Relaxed structures: BaAgCuSb2

Films of BaAgCuSb2 with (100) faces were cut to different thicknesses. Each has the bulk's composition, and bare surfaces. Indices refer to the conventional cell of the ordered crystal (P4/nmm). The in-plane lattice was held at the bulk's, and all atoms relaxed.

BaAgCuSb2 (P4/nmm), relaxed in r2SCAN+D3(BJ):
{"group": "P4/nmm", "origin": 2, "cell": {"a": 4.736, "c": 10.99}, "sites": [["Ag", "2a", 0.25, 0.75, 0], ["Ba", "2c", 0.25, 0.25, 0.7518], ["Cu", "2c", 0.25, 0.25, 0.3811], ["Sb", "2b", 0.25, 0.75, 0.5], ["Sb", "2c", 0.25, 0.25, 0.1442]]}

The (100) surface of BaAgCuSb2 (P4/nmm), 4.7 Å film, relaxed in r2SCAN:
10
Lattice="4.7722 0 0 0 11.0732 0 0 0 15.3556" pbc="T T F"
Sb 0 5.722 6.235
Ba 2.386 3.082 6.438
Sb 2.386 9.323 6.539
Cu 2.386 6.71 6.791
Ag 0 10.731 6.958
Ag 2.386 0.342 8.397
Cu 0 4.363 8.565
Sb 0 1.75 8.817
Ba 0 7.992 8.917
Sb 2.386 5.351 9.12

The (100) surface of BaAgCuSb2 (P4/nmm), 4.7 Å film, relaxed in PBEsol:
10
Lattice="4.7109 0 0 0 10.8914 0 0 0 15.3556" pbc="T T F"
Sb 0 5.615 6.257
Ba 2.355 3.018 6.469
Sb 2.355 9.178 6.514
Cu 2.355 6.606 6.788
Ag 0 10.574 6.951
Ag 2.355 0.318 8.404
Cu 0 4.286 8.568
Sb 0 1.714 8.842
Ba 0 7.874 8.886
Sb 2.355 5.277 9.099

The (100) surface of BaAgCuSb2 (P4/nmm), 4.7 Å film, relaxed in r2SCAN+D3(BJ):
10
Lattice="4.7356 0 0 0 10.9905 0 0 0 15.3556" pbc="T T F"
Sb 0 5.668 6.24
Ba 2.368 3.025 6.444
Sb 2.368 9.271 6.502
Cu 2.368 6.67 6.782
Ag 0 10.68 6.93
Ag 2.368 0.311 8.426
Cu 0 4.321 8.573
Sb 0 1.72 8.854
Ba 0 7.966 8.911
Sb 2.368 5.323 9.115

The (100) surface of BaAgCuSb2 (P4/nmm), 7.1 Å film, relaxed in r2SCAN:
15
Lattice="4.7722 0 0 0 11.0732 0 0 0 17.7111" pbc="T T F"
Sb 2.386 9.521 6.286
Sb 0 5.566 6.406
Ba 2.386 2.837 6.512
Cu 2.386 6.927 6.637
Ag 0 10.847 6.845
Sb 0 1.723 8.856
Cu 0 4.372 8.856
Sb 2.386 5.535 8.856
Ba 0 8.195 8.856
Ag 2.386 10.942 8.856
Ag 0 10.847 10.866
Cu 2.386 6.927 11.074
Ba 2.386 2.837 11.199
Sb 0 5.566 11.305
Sb 2.386 9.521 11.425

The (100) surface of BaAgCuSb2 (P4/nmm), 7.1 Å film, relaxed in PBEsol:
15
Lattice="4.7109 0 0 0 10.8914 0 0 0 17.7111" pbc="T T F"
Sb 2.355 9.373 6.316
Sb 0 5.473 6.429
Ba 2.355 2.783 6.538
Cu 2.355 6.806 6.65
Ag 0 10.684 6.848
Sb 0 1.679 8.856
Cu 0 4.281 8.856
Sb 2.355 5.44 8.856
Ba 0 8.062 8.856
Ag 2.355 10.785 8.856
Ag 0 10.684 10.863
Cu 2.355 6.806 11.061
Ba 2.355 2.783 11.173
Sb 0 5.473 11.282
Sb 2.355 9.373 11.395

The (100) surface of BaAgCuSb2 (P4/nmm), 7.1 Å film, relaxed in r2SCAN+D3(BJ):
15
Lattice="4.7356 0 0 0 10.9905 0 0 0 17.7111" pbc="T T F"
Sb 2.368 9.454 6.28
Sb 0 5.523 6.403
Ba 2.368 2.799 6.499
Cu 2.368 6.872 6.633
Ag 0 10.779 6.841
Sb 0 1.711 8.856
Cu 0 4.336 8.856
Sb 2.368 5.493 8.856
Ba 0 8.14 8.856
Ag 2.368 10.865 8.856
Ag 0 10.779 10.87
Cu 2.368 6.872 11.078
Ba 2.368 2.799 11.212
Sb 0 5.523 11.308
Sb 2.368 9.454 11.431

The (100) surface of BaAgCuSb2 (P4/nmm), 9.4 Å film, relaxed in r2SCAN:
20
Lattice="4.7722 0 0 0 11.0732 0 0 0 20.0667" pbc="T T F"
Sb 2.386 9.477 6.299
Sb 0 5.633 6.385
Ba 2.386 2.874 6.523
Cu 2.386 6.891 6.64
Ag 0 10.846 6.759
Cu 0 4.292 8.749
Ag 2.386 11.032 8.742
Sb 0 1.643 8.813
Ba 0 8.26 8.843
Sb 2.386 5.526 8.88
Ba 2.386 2.813 11.224
Sb 0 5.547 11.186
Ag 0 0.041 11.325
Cu 2.386 6.781 11.318
Sb 2.386 9.431 11.254
Ag 2.386 0.227 13.307
Cu 0 4.182 13.427
Ba 0 8.199 13.544
Sb 2.386 5.441 13.681
Sb 0 1.596 13.767

The (100) surface of BaAgCuSb2 (P4/nmm), 9.4 Å film, relaxed in PBEsol:
20
Lattice="4.7109 0 0 0 10.8914 0 0 0 20.0667" pbc="T T F"
Sb 2.355 9.336 6.339
Sb 0 5.518 6.419
Ba 2.355 2.802 6.575
Cu 2.355 6.771 6.657
Ag 0 10.687 6.798
Cu 0 4.206 8.772
Ba 0 8.11 8.845
Ag 2.355 10.849 8.769
Sb 0 1.601 8.863
Sb 2.355 5.434 8.886
Ba 2.355 2.781 11.222
Sb 0 5.457 11.18
Sb 2.355 9.29 11.203
Ag 0 0.043 11.297
Cu 2.355 6.685 11.295
Ag 2.355 0.204 13.269
Cu 0 4.12 13.41
Ba 0 8.089 13.491
Sb 2.355 5.374 13.648
Sb 0 1.555 13.728

The (100) surface of BaAgCuSb2 (P4/nmm), 9.4 Å film, relaxed in r2SCAN+D3(BJ):
20
Lattice="4.7356 0 0 0 10.9905 0 0 0 20.0667" pbc="T T F"
Sb 2.368 9.413 6.301
Sb 0 5.578 6.382
Ba 2.368 2.831 6.522
Cu 2.368 6.836 6.639
Ag 0 10.779 6.774
Sb 0 1.634 8.832
Cu 0 4.257 8.755
Ba 0 8.194 8.842
Ag 2.368 10.946 8.76
Sb 2.368 5.485 8.88
Ba 2.368 2.797 11.225
Sb 0 5.506 11.187
Sb 2.368 9.357 11.235
Ag 0 0.045 11.306
Cu 2.368 6.733 11.312
Ag 2.368 0.211 13.292
Cu 0 4.155 13.428
Ba 0 8.159 13.545
Sb 2.368 5.412 13.684
Sb 0 1.578 13.766
